Tetragonal Ti2ZnSn from first principles

Ti2ZnSn was derived from Ti2ZnAl (P4/mmm) by replacing Al by Sn.

Structure relaxed by r2SCAN in our DFT code. Relaxed separately: the hybrid HSE06 (our DFT code).

Computing times, on virtual CPUs of a shared AMD EPYC server
Method | k-points | One run
r2SCAN (our DFT code) | 14×14×5 | 36 s on 1 CPU
r2SCAN+SOC (our DFT code) | 14×14×5 | 63 s on 1 CPU
rMS-RPBEl (VASP) | 14×14×5 | not given
HSE06 (our DFT code) | 11×11×4 | 42 s on 4 CPUs
PBEsol+DMFT (w2dynamics) | 18×18×8 | not given
One run is the wall time to compute the 4-atom cell from scratch, at fixed geometry with those k-points, plus any analysis of its bands, orbitals and charges, which differs between methods. DMFT's k-points and times are for primitive cells, which can have fewer atoms, and one run covers its bands and all the iterations of its loop.

The plasma energy is the unscreened one, from the bands' slopes on the Fermi surface, which was sampled on a fine grid of its own, and not on the k-mesh. It is not the plasmon's energy, which is shifted by transitions between bands. Among metals that have been measured, Drude fits to optical data mostly come within 10% of such values for simple and noble metals. They are up to about 40% lower for transition metals and their compounds, and lower still for strongly correlated ones. The mean over directions is a root mean square. The resistivity is only the part that phonons cause in a perfect, ordered crystal, by the Boltzmann equation with harmonic phonons and no thermal expansion. In tests, half of 74 compounds measured 1.1 to 2 times r2SCAN's value, or 1.2 to 2.1 times PBEsol's, in part from their defects. A quarter measured more, carbides often several times as much, and a few about a third less than was computed. The mean over directions is the inverse of the mean conductivity, and is near a polycrystal's value. HSE06 tends to make a metal's bands too wide and its moments too large, so a GGA is often nearer to measurement.

data_Ti2ZnSn
_symmetry_space_group_name_H-M 'P4/mmm'
_symmetry_Int_Tables_number 123
_cell_length_a 2.934
_cell_length_b 2.934
_cell_length_c 8
_cell_angle_alpha 90
_cell_angle_beta 90
_cell_angle_gamma 90
loop_
_atom_site_label
_atom_site_fract_x
_atom_site_fract_y
_atom_site_fract_z
Sn1 0.5 0.5 0.5
Ti1 0 0 0.2267
Zn1 0.5 0.5 0

Property | r2SCAN | HSE06
Formation energy (eV/atom) | −0.192 | −0.165
Volume per atom (Å³) | 17.21 | 17.22
Resistivity from phonons at 300 K (mean over directions), in μΩ cm | 38.0 | n/a
Drude plasma energy (mean over directions), in eV | 3.92 | n/a

It has no band gap in r2SCAN, and the states at the Fermi level are mainly Ti d. It has none in HSE06 either. The machine-learned potential SevenNet-0 has no result, as it relaxes the crystal to another structure. Dynamical mean-field theory (PBEsol+DMFT in w2dynamics; U = 3.7 eV and J = 0.57 eV on Ti d) describes the paramagnet at 600 K. Such results depend on U and J. The paramagnet is a Fermi liquid. It has a mass enhancement of 1.4 and no large unscreened d moment.

At 0 K, r2SCAN finds no imaginary vibration in a supercell of 200 atoms.